Relaxed structures from a DFT study of Sn on Hf's site in HfO2 (P21/c)

They can include metastable forms and reference structures, such as a clean host or a free molecule. Learned potentials proposed many of the starting structures, and made any amorphous part.

A periodic cell (Hf23O48Sn), relaxed in r2SCAN:
72
Lattice="5.9776 -5.1817 -5.2301 5.9776 5.1817 -5.2301 3.3847 0 10.4407" pbc="T T T"
O 8.477 0.872 -7.035
Hf 10.186 -0.223 -6.756
Hf 7.293 -2.811 -6.325
Hf 7.307 2.378 -6.316
O 9.02 -1.732 -6.036
O 10.844 1.255 -5.362
O 11.329 -1.259 -5.119
O 6.218 -1.242 -5.115
O 6.213 3.954 -5.106
O 8.026 -3.451 -4.435
O 8.041 1.728 -4.423
Hf 9.768 2.802 -4.153
Hf 9.752 -2.383 -4.145
Hf 6.87 0.219 -3.704
Hf 11.981 0.214 -3.716
O 8.591 -0.864 -3.429
O 5.306 -3.863 -2.744
O 5.298 1.334 -2.732
O 10.411 1.335 -2.744
O 5.786 -1.343 -2.501
O 10.903 -1.334 -2.508
O 5.789 3.836 -2.5
O 7.631 -4.309 -1.79
O 2.5 0.868 -1.812
O 7.611 0.865 -1.811
O 12.716 0.866 -1.822
Hf 4.217 -0.215 -1.529
Hf 9.334 -0.214 -1.538
Hf 14.439 -0.202 -1.548
Hf 6.444 -2.803 -1.091
Hf 6.443 2.371 -1.086
O 3.045 -1.723 -0.81
O 8.163 -1.72 -0.815
O 8.164 3.456 -0.813
O 4.871 1.254 -0.119
O 9.979 1.257 -0.128
O 5.36 -1.256 0.111
O 10.473 -1.253 0.103
O 7.174 -3.45 0.804
O 7.179 1.724 0.806
O 12.29 1.725 0.794
Hf 8.898 -2.368 1.076
Hf 8.898 2.809 1.081
Hf 6.004 0.216 1.521
Hf 11.118 0.218 1.512
Sn 0.914 0.186 1.555
O 2.651 -0.869 1.812
O 7.724 -0.864 1.797
O 12.83 -0.874 1.797
O 7.724 4.319 1.788
O 9.55 -3.845 2.472
O 4.441 1.338 2.495
O 9.551 1.336 2.485
O 4.926 -1.337 2.729
O 10.034 -1.332 2.715
O 10.033 3.847 2.722
O 6.747 0.869 3.414
Hf 3.373 -0.219 3.714
Hf 8.465 -0.212 3.688
Hf 5.575 -2.81 4.133
Hf 5.577 2.377 4.129
O 7.292 -1.721 4.406
O 7.306 3.454 4.403
O 9.094 -3.902 5.06
O 4.007 1.258 5.104
O 9.117 1.27 5.095
O 4.496 -1.257 5.341
O 6.314 1.725 6.021
Hf 8.04 -2.376 6.293
Hf 8.026 2.808 6.301
Hf 5.147 0.216 6.744
O 6.864 -0.87 7.019

A periodic cell (Hf23O48Sn, charge +2), relaxed in r2SCAN:
72
Lattice="5.9776 -5.1817 -5.2301 5.9776 5.1817 -5.2301 3.3847 0 10.4407" pbc="T T T"
O 8.464 0.835 -7.035
Hf 10.133 -0.261 -6.713
Hf 7.295 2.354 -6.34
O 8.95 -1.834 -5.902
O 10.816 1.274 -5.368
O 6.259 -1.291 -5.131
O 11.311 -1.249 -5.113
O 6.165 3.872 -5.145
O 8.022 1.734 -4.445
Hf 9.729 2.793 -4.167
Hf 9.851 -2.334 -4.053
Hf 6.874 0.218 -3.717
Hf 11.999 0.235 -3.743
O 7.941 -3.43 -3.49
O 8.625 -0.822 -3.437
O 10.449 1.347 -2.76
O 5.35 -3.927 -2.704
O 5.284 1.323 -2.724
O 5.758 -1.318 -2.527
O 10.918 -1.323 -2.51
O 5.778 3.831 -2.491
O 7.907 -3.94 -2.056
O 7.635 0.929 -1.858
O 12.794 0.939 -1.904
O 2.453 0.879 -1.755
Hf 14.433 -0.235 -1.58
Hf 4.177 -0.19 -1.531
Hf 9.33 -0.181 -1.547
Hf 6.363 -2.721 -1.108
Hf 6.443 2.359 -1.091
O 3.021 -1.722 -0.812
O 8.086 -1.612 -0.799
O 8.109 3.58 -0.807
O 10.013 1.278 -0.151
O 4.844 1.269 -0.098
O 5.342 -1.264 0.091
O 10.453 -1.263 0.081
O 7.254 -3.595 0.581
O 12.37 1.649 0.753
O 7.215 1.689 0.75
Hf 8.88 -2.375 0.999
Hf 8.904 2.812 1.058
Sn 0.77 0.032 1.49
Hf 6.033 0.213 1.498
Hf 11.131 0.211 1.483
O 7.675 -0.954 1.823
O 2.582 -0.845 1.813
O 7.696 4.264 1.821
O 12.798 -0.951 1.869
O 9.527 -3.841 2.431
O 4.511 1.335 2.49
O 9.563 1.322 2.451
O 4.916 -1.331 2.711
O 10.017 -1.326 2.656
O 10.022 3.844 2.703
O 6.784 0.886 3.382
Hf 3.455 -0.249 3.68
Hf 8.453 -0.211 3.672
Hf 10.606 -2.735 3.973
Hf 5.608 -2.816 4.119
Hf 5.587 2.37 4.125
O 7.316 -1.717 4.444
O 7.26 3.494 4.437
O 9.299 -3.935 5.099
O 4.018 1.239 5.07
O 9.107 1.233 5.088
O 4.511 -1.271 5.321
O 6.302 1.685 6.013
Hf 8.049 -2.365 6.304
Hf 7.986 2.751 6.3
Hf 5.124 0.193 6.739
O 6.836 -0.893 7.034

A periodic cell (Hf23O48Sn, charge -2), relaxed in r2SCAN:
72
Lattice="5.9776 -5.1817 -5.2301 5.9776 5.1817 -5.2301 3.3847 0 10.4407" pbc="T T T"
O 8.421 0.814 -7.018
Hf 10.201 -0.213 -6.769
Hf 7.305 -2.811 -6.312
Hf 7.281 2.371 -6.326
O 9.014 -1.688 -6.054
O 10.854 1.213 -5.289
O 6.093 3.76 -5.306
O 6.228 -1.26 -5.112
O 11.355 -1.261 -5.09
O 8.073 -3.326 -4.469
O 8.022 1.752 -4.409
Hf 9.765 -2.355 -4.162
Hf 9.792 2.769 -4.148
Hf 6.865 0.203 -3.716
Hf 11.973 0.21 -3.688
O 8.617 -0.829 -3.427
O 5.29 1.259 -2.755
O 10.396 1.337 -2.709
O 5.121 -3.728 -2.573
O 5.843 -1.325 -2.506
O 10.889 -1.324 -2.487
O 5.615 3.678 -2.417
O 2.506 0.851 -1.811
O 7.609 0.865 -1.805
O 12.7 0.851 -1.807
O 7.671 -4.291 -1.648
Hf 4.225 -0.244 -1.543
Hf 9.319 -0.218 -1.522
Hf 14.446 -0.222 -1.548
Hf 6.422 -2.829 -1.078
Hf 6.42 2.339 -1.077
O 3.039 -1.743 -0.81
O 8.149 -1.712 -0.801
O 8.148 3.438 -0.815
O 4.864 1.233 -0.12
O 9.97 1.255 -0.114
O 5.359 -1.269 0.102
O 10.451 -1.255 0.117
O 7.17 1.716 0.828
O 12.274 1.733 0.815
O 7.149 -3.425 0.864
Hf 8.893 -2.38 1.083
Hf 8.893 2.801 1.071
Sn 0.982 0.153 1.527
Hf 5.993 0.196 1.54
Hf 11.115 0.214 1.523
O 7.736 -0.854 1.794
O 12.825 -0.849 1.757
O 7.724 4.312 1.791
O 2.841 -0.887 1.865
O 9.572 -3.87 2.436
O 4.446 1.344 2.497
O 9.523 1.342 2.487
O 5.06 -1.352 2.75
O 10.019 -1.346 2.715
O 10.064 3.843 2.658
O 6.752 0.875 3.42
Hf 3.373 -0.227 3.725
Hf 8.459 -0.233 3.702
Hf 5.59 -2.813 4.144
Hf 5.564 2.377 4.132
O 7.269 -1.696 4.43
O 7.188 3.51 4.413
O 8.996 -3.813 4.929
O 9.109 1.201 5.102
O 4.024 1.26 5.118
O 4.484 -1.26 5.324
O 6.324 1.708 6.019
Hf 8.068 -2.418 6.314
Hf 8.019 2.801 6.292
Hf 5.155 0.2 6.737
O 6.877 -0.892 7.02

A periodic cell (Hf23O48Sn, charge -1, atomic moments summing to 0.9 μB), relaxed in r2SCAN:
72
Lattice="5.9776 -5.1817 -5.2301 5.9776 5.1817 -5.2301 3.3847 0 10.4407" pbc="T T T"
O 8.451 0.847 -7.027
Hf 10.199 -0.212 -6.767
Hf 7.3 -2.807 -6.322
Hf 7.291 2.381 -6.322
O 9.022 -1.709 -6.05
O 10.85 1.238 -5.323
O 6.162 3.857 -5.207
O 11.344 -1.256 -5.108
O 6.224 -1.245 -5.117
O 8.05 -3.378 -4.452
O 8.033 1.742 -4.419
Hf 9.763 -2.363 -4.158
Hf 9.785 2.785 -4.152
Hf 6.868 0.215 -3.712
Hf 11.981 0.214 -3.705
O 8.606 -0.841 -3.431
O 5.223 -3.794 -2.657
O 5.297 1.304 -2.746
O 10.407 1.337 -2.728
O 5.818 -1.325 -2.505
O 10.898 -1.328 -2.5
O 5.718 3.769 -2.468
O 2.503 0.863 -1.812
O 7.612 0.87 -1.81
O 12.712 0.861 -1.817
O 7.652 -4.299 -1.729
Hf 4.222 -0.228 -1.539
Hf 9.327 -0.213 -1.533
Hf 14.448 -0.211 -1.548
Hf 6.432 -2.813 -1.088
Hf 6.43 2.361 -1.087
O 3.044 -1.73 -0.81
O 8.157 -1.715 -0.813
O 8.158 3.451 -0.816
O 4.869 1.248 -0.124
O 9.978 1.258 -0.123
O 5.359 -1.259 0.105
O 10.465 -1.252 0.108
O 7.165 -3.437 0.828
O 7.175 1.724 0.814
O 12.285 1.732 0.802
Hf 8.897 -2.372 1.075
Hf 8.896 2.807 1.073
Hf 6.002 0.211 1.526
Hf 11.119 0.22 1.518
Sn 0.963 0.177 1.55
O 2.741 -0.882 1.84
O 7.73 -0.859 1.793
O 12.831 -0.858 1.773
O 7.727 4.318 1.788
O 9.564 -3.854 2.45
O 4.443 1.342 2.49
O 9.537 1.342 2.484
O 4.989 -1.341 2.736
O 10.027 -1.335 2.712
O 10.05 3.848 2.685
O 6.749 0.875 3.412
Hf 3.383 -0.223 3.719
Hf 8.463 -0.219 3.693
Hf 5.586 -2.81 4.137
Hf 5.571 2.38 4.128
O 7.279 -1.702 4.415
O 7.25 3.482 4.403
O 9.042 -3.85 4.99
O 9.112 1.24 5.094
O 4.015 1.261 5.107
O 4.493 -1.255 5.33
O 6.321 1.719 6.017
Hf 8.059 -2.396 6.301
Hf 8.027 2.809 6.293
Hf 5.154 0.211 6.739
O 6.872 -0.878 7.019

A periodic cell (Hf47O96Sn), relaxed in r2SCAN:
144
Lattice="-4.249 10.3634 -5.2171 -4.249 -10.3634 -5.2171 -6.8419 0 10.4537" pbc="T T T"
Sn -7.586 0.186 -8.877
O -8.683 -1.342 -7.708
O -6.862 -4.312 -7.017
O -6.847 0.87 -6.998
Hf -10.262 -0.216 -6.733
Hf -8.031 -2.809 -6.292
Hf -8.032 2.377 -6.295
O -6.313 -1.722 -6.017
O -6.316 3.462 -6.017
O -4.518 -9.087 -5.368
O -4.494 -3.922 -5.334
O -9.606 1.259 -5.333
O -4.492 1.258 -5.329
O -4.491 6.451 -5.334
O -9.123 -1.256 -5.096
O -7.295 -3.458 -4.402
O -7.297 1.729 -4.401
O -7.298 6.906 -4.405
Hf -5.571 -7.561 -4.14
Hf -10.69 -2.378 -4.122
Hf -5.575 -2.375 -4.125
Hf -5.576 2.812 -4.125
Hf -5.585 7.99 -4.125
Hf -8.468 -4.969 -3.686
Hf -3.355 -4.967 -3.695
Hf -8.47 0.218 -3.688
Hf -3.357 0.222 -3.69
Hf -8.473 5.398 -3.684
Hf -3.357 5.402 -3.691
O -6.747 -6.05 -3.413
O -11.861 -0.87 -3.406
O -6.749 -0.865 -3.411
O -6.751 4.319 -3.41
O -4.914 -9.046 -2.736
O -10.036 -3.848 -2.715
O -4.923 -3.849 -2.721
O -10.038 1.334 -2.717
O -4.929 1.337 -2.72
O -4.927 6.52 -2.718
O -4.442 -6.525 -2.489
O -9.553 -1.335 -2.484
O -4.439 -1.334 -2.487
O -9.554 3.846 -2.481
O -4.441 3.851 -2.488
O -7.728 -4.317 -1.793
O -2.615 -4.316 -1.799
O -12.842 0.865 -1.793
O -7.731 0.865 -1.792
O -2.622 0.869 -1.803
O -7.73 6.049 -1.792
Hf -6.009 -5.4 -1.519
Hf -11.125 -0.215 -1.511
Hf -6.01 -0.216 -1.517
Hf -6.011 4.966 -1.516
Hf -8.899 -2.807 -1.075
Hf -3.786 -2.807 -1.081
Hf -8.905 2.373 -1.072
Hf -3.79 2.377 -1.08
Hf -8.905 7.554 -1.072
O -7.181 -6.906 -0.799
O -12.294 -1.725 -0.791
O -7.179 -1.726 -0.799
O -2.058 -1.727 -0.804
O -7.183 3.457 -0.799
O -2.074 3.463 -0.808
O -7.181 8.637 -0.798
O -10.468 -3.928 -0.105
O -5.357 -3.926 -0.111
O -10.47 1.253 -0.103
O -5.36 1.256 -0.11
O -10.472 6.436 -0.101
O -5.354 6.437 -0.109
O -9.984 -6.438 0.128
O -4.873 -6.437 0.124
O -9.982 -1.259 0.128
O -4.87 -1.256 0.123
O -9.99 3.921 0.134
O -4.875 3.926 0.123
O -8.16 -8.642 0.814
O -13.275 -3.455 0.824
O -8.161 -3.459 0.819
O -13.292 1.72 0.817
O -8.161 1.722 0.819
O -3.05 1.724 0.811
O -8.162 6.903 0.818
Hf -6.442 -7.557 1.095
Hf -11.547 -2.381 1.096
Hf -6.44 -2.375 1.095
Hf -11.565 2.796 1.103
Hf -6.442 2.806 1.094
Hf -9.332 -4.968 1.538
Hf -9.335 0.215 1.538
Hf -4.221 0.218 1.53
Hf -9.337 5.395 1.538
O -7.613 -6.05 1.815
O -12.697 -0.874 1.831
O -7.613 -0.867 1.812
O -2.506 -0.872 1.815
O -12.729 4.313 1.824
O -7.614 4.315 1.812
O -10.902 -3.849 2.508
O -5.793 -3.849 2.505
O -10.899 1.335 2.513
O -5.789 1.334 2.502
O -10.903 6.518 2.51
O -10.42 -6.516 2.737
O -10.414 -1.337 2.746
O -5.303 -1.335 2.736
O -10.42 3.848 2.743
O -5.304 3.845 2.732
O -10.42 9.028 2.747
O -8.593 -4.319 3.432
O -8.593 0.865 3.433
O -3.478 0.868 3.424
O -8.591 6.047 3.43
Hf -11.985 -5.399 3.712
Hf -6.877 -5.407 3.713
Hf -11.967 -0.218 3.727
Hf -6.872 -0.218 3.707
Hf -11.984 4.968 3.712
Hf -6.871 4.964 3.704
Hf -9.775 -7.996 4.143
Hf -9.763 -2.812 4.149
Hf -9.765 2.377 4.147
Hf -4.653 2.376 4.142
Hf -9.757 7.556 4.145
O -8.051 -6.913 4.431
O -8.045 -1.727 4.425
O -8.044 3.457 4.423
O -6.22 1.255 5.111
O -5.736 -1.258 5.349
O -10.851 -6.431 5.35
O -10.846 -1.256 5.357
O -10.849 3.932 5.355
O -10.849 9.132 5.362
O -9.026 -3.457 6.044
O -9.026 1.727 6.041
Hf -7.307 -2.373 6.32
Hf -7.305 2.809 6.316
Hf -5.083 0.216 6.755
O -8.481 -0.864 7.033
O -8.48 4.318 7.034
O -6.654 1.333 7.714
Hf -7.741 -0.203 8.926

A periodic cell (Hf47O96Sn, charge +2), relaxed in r2SCAN:
144
Lattice="-4.249 10.3634 -5.2171 -4.249 -10.3634 -5.2171 -6.8419 0 10.4537" pbc="T T T"
Sn -7.714 0.027 -8.939
O -9.095 1.274 -7.904
O -8.68 -1.35 -7.696
O -6.558 1.236 -7.243
O -6.858 -4.292 -7.021
Hf -10.293 -0.226 -6.702
Hf -8.038 -2.816 -6.276
Hf -8.093 2.462 -6.274
O -6.36 -1.607 -6.006
O -6.375 3.552 -5.967
O -4.495 -3.929 -5.336
O -4.471 1.235 -5.338
O -9.616 1.275 -5.321
O -4.499 6.429 -5.325
O -9.132 -1.255 -5.087
O -7.217 1.591 -4.571
O -7.275 -3.466 -4.424
O -7.318 6.861 -4.415
Hf -5.561 -7.55 -4.117
Hf -10.695 -2.369 -4.106
Hf -5.578 -2.362 -4.124
Hf -5.577 2.804 -4.143
Hf -5.639 7.933 -4.129
Hf -8.473 -4.963 -3.69
Hf -3.344 -4.959 -3.69
Hf -8.465 0.206 -3.689
Hf -3.354 0.215 -3.687
Hf -8.49 5.377 -3.655
Hf -3.368 5.389 -3.691
O -6.755 -6.065 -3.411
O -11.874 -0.861 -3.377
O -6.769 -0.9 -3.377
O -6.792 4.244 -3.368
O -10.037 -3.846 -2.714
O -4.931 -3.841 -2.723
O -10.037 1.324 -2.703
O -4.911 1.335 -2.723
O -4.938 6.506 -2.712
O -4.467 -6.502 -2.491
O -9.558 -1.326 -2.474
O -4.442 -1.329 -2.493
O -9.581 3.832 -2.454
O -4.435 3.848 -2.486
O -7.731 -4.3 -1.805
O -2.616 -4.294 -1.815
O -7.698 0.909 -1.837
O -2.589 0.881 -1.808
O -7.723 6.048 -1.795
O -12.874 0.881 -1.715
Hf -6.038 -5.384 -1.517
Hf -11.133 -0.206 -1.493
Hf -6.006 -0.218 -1.514
Hf -6.011 4.947 -1.507
Hf -8.9 -2.792 -1.073
Hf -3.815 -2.814 -1.09
Hf -8.893 2.363 -1.066
Hf -3.778 2.374 -1.079
Hf -8.911 7.535 -1.071
O -7.196 -6.889 -0.769
O -12.316 -1.715 -0.777
O -7.189 -1.707 -0.777
O -2.094 -1.731 -0.802
O -2.033 3.445 -0.791
O -7.192 3.465 -0.77
O -7.198 8.635 -0.777
O -12.358 3.353 -0.641
O -10.475 -3.912 -0.104
O -5.372 -3.941 -0.102
O -10.491 1.268 -0.072
O -5.329 1.256 -0.107
O -10.475 6.418 -0.094
O -5.353 6.435 -0.101
O -4.874 -6.454 0.137
O -9.981 -6.427 0.122
O -9.994 -1.252 0.134
O -4.868 -1.264 0.127
O -4.859 3.918 0.125
O -9.989 3.919 0.157
O -8.169 -8.652 0.835
O -13.284 -3.46 0.822
O -8.151 -3.474 0.82
O -8.142 1.702 0.809
O -2.987 1.683 0.8
O -8.158 6.908 0.825
Hf -6.463 -7.572 1.115
Hf -11.565 -2.39 1.082
Hf -6.429 -2.387 1.103
Hf -6.429 2.804 1.1
Hf -11.453 2.842 1.204
Hf -9.328 -4.953 1.523
Hf -9.292 0.204 1.533
Hf -4.211 0.209 1.531
Hf -9.309 5.412 1.546
O -12.747 -0.856 1.844
O -7.601 -0.889 1.826
O -2.496 -0.892 1.835
O -13.361 1.738 1.781
O -12.696 4.34 1.835
O -7.608 4.306 1.82
O -7.66 -6.106 1.883
O -10.895 -3.85 2.504
O -5.817 -3.882 2.525
O -10.819 1.329 2.526
O -5.773 1.324 2.5
O -10.89 6.517 2.515
O -10.441 -6.503 2.702
O -5.288 -1.355 2.738
O -10.423 -1.344 2.741
O -5.294 3.845 2.732
O -10.422 9.026 2.745
O -10.401 3.847 2.757
O -8.564 0.851 3.44
O -3.464 0.883 3.423
O -8.578 6.049 3.431
O -8.612 -4.366 3.457
Hf -12.007 -5.378 3.708
Hf -6.904 -5.441 3.749
Hf -11.874 -0.254 3.716
Hf -6.853 -0.229 3.712
Hf -11.997 4.984 3.725
Hf -6.854 4.97 3.7
Hf -9.834 -7.915 4.019
Hf -4.657 2.375 4.146
Hf -9.761 7.534 4.139
Hf -9.745 -2.83 4.156
Hf -9.734 2.359 4.161
O -8.035 -1.745 4.422
O -8.038 3.462 4.419
O -11.14 -9.12 5.139
O -6.215 1.253 5.113
O -10.815 -6.461 5.35
O -10.834 -1.273 5.348
O -10.91 9.054 5.327
O -5.733 -1.263 5.356
O -10.861 3.908 5.356
O -9.021 -3.464 6.038
O -9.019 1.715 6.039
Hf -7.298 -2.386 6.317
Hf -7.32 2.814 6.286
Hf -5.092 0.202 6.764
O -8.48 -0.882 7.042
O -8.491 4.316 7.039
O -6.671 1.344 7.702
Hf -7.753 -0.243 8.904

A periodic cell (Hf47O96Sn, charge -2), relaxed in r2SCAN:
144
Lattice="-4.249 10.3634 -5.2171 -4.249 -10.3634 -5.2171 -6.8419 0 10.4537" pbc="T T T"
Sn -7.475 0.168 -8.911
O -8.877 -1.514 -7.611
O -6.857 -4.305 -7.042
O -6.803 0.897 -6.871
Hf -10.252 -0.211 -6.732
Hf -8.054 -2.841 -6.293
Hf -8.057 2.358 -6.285
O -6.333 -1.733 -6.019
O -6.324 3.484 -6.005
O -4.613 -8.966 -5.52
O -4.488 -3.908 -5.342
O -4.457 1.261 -5.306
O -4.492 6.361 -5.332
O -9.61 1.231 -5.243
O -9.12 -1.262 -5.05
O -7.29 -3.481 -4.389
O -7.32 1.748 -4.354
O -7.305 6.884 -4.416
Hf -5.541 -7.596 -4.124
Hf -10.681 -2.365 -4.116
Hf -5.583 -2.377 -4.134
Hf -5.585 2.798 -4.128
Hf -5.602 7.987 -4.135
Hf -8.452 -4.986 -3.682
Hf -3.348 -4.957 -3.698
Hf -8.481 0.217 -3.665
Hf -3.356 0.225 -3.689
Hf -8.471 5.391 -3.691
Hf -3.355 5.383 -3.715
O -6.74 -6.074 -3.398
O -11.851 -0.869 -3.387
O -6.757 -0.869 -3.414
O -6.759 4.306 -3.406
O -4.93 6.421 -2.756
O -10.019 -3.856 -2.723
O -4.927 -3.846 -2.731
O -10.049 1.339 -2.673
O -4.947 1.317 -2.726
O -5.115 -8.889 -2.545
O -4.375 -6.472 -2.497
O -9.558 -1.339 -2.462
O -4.461 -1.338 -2.5
O -9.542 3.843 -2.485
O -4.446 3.815 -2.499
O -7.718 -4.338 -1.787
O -2.595 -4.279 -1.811
O -7.737 0.849 -1.766
O -12.845 0.863 -1.781
O -2.633 0.891 -1.832
O -7.719 6.051 -1.799
Hf -5.989 -5.424 -1.529
Hf -11.135 -0.225 -1.492
Hf -6.01 -0.218 -1.521
Hf -6 4.957 -1.532
Hf -8.891 -2.821 -1.085
Hf -3.803 -2.805 -1.088
Hf -8.905 2.364 -1.061
Hf -3.779 2.378 -1.077
Hf -8.888 7.559 -1.073
O -7.171 -6.919 -0.794
O -12.309 -1.726 -0.784
O -7.179 -1.745 -0.817
O -2.217 -1.629 -0.774
O -7.181 3.442 -0.811
O -2.123 3.521 -0.784
O -7.208 8.655 -0.761
O -10.448 -3.951 -0.12
O -5.366 -3.939 -0.114
O -10.472 1.247 -0.08
O -5.355 1.256 -0.119
O -10.461 6.444 -0.105
O -5.359 6.427 -0.116
O -9.97 -6.447 0.129
O -4.873 -6.445 0.121
O -9.976 -1.273 0.126
O -4.902 -1.254 0.123
O -9.95 3.939 0.122
O -4.88 3.926 0.123
O -8.15 -8.633 0.826
O -13.278 -3.457 0.817
O -8.161 -3.458 0.814
O -8.162 1.721 0.825
O -3.05 1.72 0.81
O -13.243 1.891 0.786
O -8.148 6.897 0.819
Hf -6.432 -7.566 1.105
Hf -11.52 -2.412 1.092
Hf -6.441 -2.377 1.087
Hf -11.537 2.831 1.088
Hf -6.442 2.797 1.083
Hf -9.322 -4.975 1.534
Hf -4.217 0.214 1.525
Hf -9.322 5.402 1.545
Hf -9.347 0.199 1.558
O -7.597 -6.035 1.795
O -7.597 -0.859 1.793
O -2.527 -0.865 1.813
O -7.601 4.31 1.802
O -12.688 4.371 1.804
O -12.474 -0.876 1.878
O -10.892 -3.858 2.503
O -5.777 -3.846 2.49
O -5.794 1.336 2.481
O -10.879 1.356 2.533
O -10.882 6.536 2.506
O -10.414 -6.508 2.734
O -5.302 -1.349 2.723
O -5.294 3.836 2.731
O -10.386 9.045 2.673
O -10.27 -1.345 2.785
O -10.398 3.865 2.75
O -8.569 -4.302 3.413
O -3.53 0.828 3.442
O -8.566 0.875 3.425
O -8.568 6.031 3.422
Hf -11.994 -5.405 3.719
Hf -6.849 -5.39 3.697
Hf -6.857 -0.215 3.688
Hf -11.989 4.953 3.714
Hf -6.864 4.953 3.696
Hf -11.961 -0.226 3.756
Hf -9.765 -7.98 4.145
Hf -9.739 -2.812 4.148
Hf -9.756 2.375 4.149
Hf -4.638 2.364 4.137
Hf -9.791 7.557 4.133
O -8.007 -6.871 4.381
O -8.019 -1.717 4.43
O -8.031 3.455 4.419
O -6.201 1.251 5.083
O -11 8.914 5.139
O -10.853 -6.4 5.342
O -5.716 -1.252 5.32
O -10.854 -1.257 5.363
O -10.83 3.885 5.356
O -9.006 -3.446 6.038
O -8.99 1.697 6.025
Hf -7.286 -2.363 6.31
Hf -7.288 2.799 6.311
Hf -5.078 0.211 6.74
O -8.491 -0.887 7.047
O -8.473 4.29 7.041
O -6.625 1.323 7.656
Hf -7.744 -0.219 8.921

A periodic cell (Hf47O96Sn, charge -1, atomic moments summing to 0.9 μB), relaxed in r2SCAN:
144
Lattice="-4.249 10.3634 -5.2171 -4.249 -10.3634 -5.2171 -6.8419 0 10.4537" pbc="T T T"
Sn -7.522 0.182 -8.885
O -8.758 -1.412 -7.668
O -6.861 -4.313 -7.025
O -6.824 0.884 -6.942
Hf -10.251 -0.212 -6.738
Hf -8.043 -2.82 -6.295
Hf -8.046 2.368 -6.293
O -6.317 -1.729 -6.019
O -6.319 3.471 -6.013
O -4.567 -9.021 -5.443
O -4.489 -3.916 -5.337
O -9.609 1.246 -5.29
O -4.473 1.261 -5.32
O -4.492 6.412 -5.333
O -9.117 -1.258 -5.076
O -7.295 -3.462 -4.395
O -7.307 1.735 -4.38
O -7.305 6.899 -4.41
Hf -5.556 -7.577 -4.132
Hf -10.685 -2.372 -4.123
Hf -5.579 -2.374 -4.131
Hf -5.579 2.806 -4.13
Hf -5.584 7.988 -4.135
Hf -8.46 -4.973 -3.686
Hf -3.349 -4.961 -3.695
Hf -8.474 0.218 -3.676
Hf -3.352 0.221 -3.688
Hf -8.47 5.396 -3.69
Hf -3.352 5.394 -3.7
O -6.744 -6.053 -3.411
O -11.856 -0.869 -3.401
O -6.752 -0.866 -3.411
O -6.753 4.313 -3.41
O -10.032 -3.85 -2.717
O -4.925 -3.845 -2.727
O -10.041 1.336 -2.7
O -4.934 1.331 -2.723
O -4.925 6.478 -2.733
O -5.006 -8.97 -2.641
O -4.413 -6.495 -2.495
O -9.554 -1.338 -2.474
O -4.447 -1.333 -2.493
O -9.546 3.842 -2.483
O -4.441 3.839 -2.494
O -7.724 -4.322 -1.793
O -2.61 -4.308 -1.801
O -12.839 0.863 -1.793
O -7.732 0.86 -1.782
O -2.63 0.868 -1.808
O -7.726 6.045 -1.795
Hf -6 -5.408 -1.527
Hf -11.125 -0.22 -1.504
Hf -6.008 -0.217 -1.519
Hf -6.004 4.961 -1.524
Hf -8.895 -2.813 -1.078
Hf -3.794 -2.808 -1.086
Hf -8.901 2.37 -1.07
Hf -3.784 2.376 -1.081
Hf -8.894 7.556 -1.074
O -7.179 -6.909 -0.799
O -12.294 -1.725 -0.786
O -7.18 -1.729 -0.805
O -2.118 -1.702 -0.807
O -7.181 3.453 -0.803
O -2.092 3.486 -0.805
O -7.19 8.64 -0.787
O -10.456 -3.939 -0.111
O -5.363 -3.931 -0.113
O -10.464 1.25 -0.097
O -5.36 1.255 -0.114
O -10.464 6.439 -0.102
O -5.358 6.432 -0.111
O -9.976 -6.441 0.127
O -4.875 -6.438 0.122
O -9.974 -1.262 0.13
O -4.88 -1.256 0.12
O -9.968 3.932 0.126
O -4.875 3.927 0.121
O -8.154 -8.637 0.815
O -13.273 -3.454 0.827
O -8.157 -3.459 0.817
O -8.158 1.722 0.822
O -3.057 1.731 0.811
O -13.259 1.804 0.795
O -8.155 6.902 0.82
Hf -6.435 -7.56 1.096
Hf -11.529 -2.396 1.098
Hf -6.438 -2.376 1.09
Hf -11.548 2.817 1.094
Hf -6.438 2.804 1.088
Hf -9.325 -4.972 1.536
Hf -9.331 0.212 1.543
Hf -4.217 0.217 1.526
Hf -9.33 5.4 1.542
O -7.604 -6.045 1.807
O -7.604 -0.865 1.805
O -2.51 -0.864 1.801
O -12.708 4.34 1.814
O -7.608 4.312 1.807
O -12.598 -0.881 1.855
O -10.891 -3.855 2.509
O -5.783 -3.846 2.497
O -10.886 1.34 2.517
O -5.791 1.336 2.493
O -10.897 6.523 2.507
O -10.417 -6.512 2.733
O -5.302 -1.342 2.729
O -5.299 3.842 2.729
O -10.407 3.854 2.747
O -10.401 9.031 2.71
O -10.354 -1.345 2.76
O -8.578 -4.313 3.424
O -8.581 0.867 3.432
O -3.501 0.85 3.43
O -8.583 6.039 3.43
Hf -11.988 -5.4 3.714
Hf -6.859 -5.397 3.704
Hf -11.955 -0.225 3.74
Hf -6.863 -0.218 3.698
Hf -11.985 4.962 3.713
Hf -6.868 4.961 3.699
Hf -9.768 -7.986 4.142
Hf -9.75 -2.813 4.15
Hf -9.757 2.376 4.149
Hf -4.647 2.369 4.137
Hf -9.775 7.562 4.146
O -8.027 -6.889 4.407
O -8.031 -1.724 4.423
O -8.036 3.455 4.419
O -6.213 1.254 5.098
O -10.847 -6.415 5.345
O -5.727 -1.254 5.334
O -10.907 9.031 5.261
O -10.841 -1.26 5.36
O -10.842 3.913 5.353
O -9.015 -3.452 6.042
O -9.011 1.722 6.04
Hf -7.295 -2.367 6.314
Hf -7.295 2.805 6.311
Hf -5.077 0.215 6.744
O -8.477 -0.867 7.028
O -8.473 4.309 7.033
O -6.635 1.329 7.687
Hf -7.734 -0.212 8.926
